Relaxed structures: Ti2Ni2Au

In Ti2Ni2Au, every Ti atom was replaced by V, Mn, Hf or Ta. Each began in the structure of Ti2Ni2Au, and the atoms and the lattice relaxed within its symmetry.

Mn2Ni2Au (P4/mbm), held on the lattice of Ti2Ni2Au, spin-polarized, relaxed in PBEsol:
{"group": "P4/mbm", "cell": {"a": 6.749, "c": 3.005}, "sites": [["Au", "2b", 0, 0, 0.5], ["Mn", "4g", 0.1647, 0.6647, 0], ["Ni", "4h", 0.1292, 0.3708, 0.5]]}
